Relaxed structures: AlSCl

In AlSCl, every Al atom was replaced by Sc or In. Each began in the structure of AlSCl, and the atoms and the lattice relaxed within its symmetry.

AlSCl (P3m1), relaxed in rev-vdW-DF2 (Quantum ESPRESSO):
{"group": "P3m1", "cell": {"a": 3.636, "c": 6.123}, "sites": [["Al", "1a", 0, 0, 0.0064], ["Cl", "1a", 0, 0, 0.6631], ["S", "1b", "1/3", "2/3", 0.1665]]}

AlSCl (P3m1), relaxed in optPBE-vdW (VASP):
{"group": "P3m1", "cell": {"a": 3.656, "c": 6.22}, "sites": [["Al", "1a", 0, 0, 0.006], ["Cl", "1a", 0, 0, 0.6684], ["S", "1b", "1/3", "2/3", 0.1616]]}

ScSCl (P-6m2), unstable to distortion according to a learned potential, relaxed in HSE06+D3 (VASP):
{"group": "P-6m2", "cell": {"a": 4.285, "c": 4.983}, "sites": [["Cl", "1b", 0, 0, 0.5], ["S", "1c", "1/3", "2/3", 0], ["Sc", "1a", 0, 0, 0]]}

ScSCl (P-6m2), unstable to distortion according to a learned potential, relaxed in rev-vdW-DF2 (Quantum ESPRESSO):
{"group": "P-6m2", "cell": {"a": 4.284, "c": 4.996}, "sites": [["Cl", "1b", 0, 0, 0.5], ["S", "1c", "1/3", "2/3", 0], ["Sc", "1a", 0, 0, 0]]}

ScSCl (P-6m2), unstable to distortion according to a learned potential, relaxed in r2SCAN+D3(BJ) (VASP):
{"group": "P-6m2", "cell": {"a": 4.279, "c": 4.99}, "sites": [["Cl", "1b", 0, 0, 0.5], ["S", "1c", "1/3", "2/3", 0], ["Sc", "1a", 0, 0, 0]]}

ScSCl (P-6m2), unstable to distortion according to a learned potential, relaxed in optPBE-vdW (VASP):
{"group": "P-6m2", "cell": {"a": 4.307, "c": 5.037}, "sites": [["Cl", "1b", 0, 0, 0.5], ["S", "1c", "1/3", "2/3", 0], ["Sc", "1a", 0, 0, 0]]}

InSCl (P3m1), unstable to distortion according to a learned potential, relaxed in HSE06+D3 (VASP):
{"group": "P3m1", "cell": {"a": 3.936, "c": 6.409}, "sites": [["Cl", "1a", 0, 0, 0.6507], ["In", "1a", 0, 0, 0.012], ["S", "1b", "1/3", "2/3", 0.1733]]}

InSCl (P3m1), unstable to distortion according to a learned potential, relaxed in rev-vdW-DF2 (Quantum ESPRESSO):
{"group": "P3m1", "cell": {"a": 3.94, "c": 6.26}, "sites": [["Cl", "1a", 0, 0, 0.6381], ["In", "1a", 0, 0, 0.0126], ["S", "1b", "1/3", "2/3", 0.1853]]}

InSCl (P3m1), unstable to distortion according to a learned potential, relaxed in r2SCAN+D3(BJ) (VASP):
{"group": "P3m1", "cell": {"a": 3.927, "c": 6.23}, "sites": [["Cl", "1a", 0, 0, 0.6405], ["In", "1a", 0, 0, 0.0138], ["S", "1b", "1/3", "2/3", 0.1818]]}

InSCl (P3m1), unstable to distortion according to a learned potential, relaxed in optPBE-vdW (VASP):
{"group": "P3m1", "cell": {"a": 3.981, "c": 6.363}, "sites": [["Cl", "1a", 0, 0, 0.6418], ["In", "1a", 0, 0, 0.0123], ["S", "1b", "1/3", "2/3", 0.182]]}
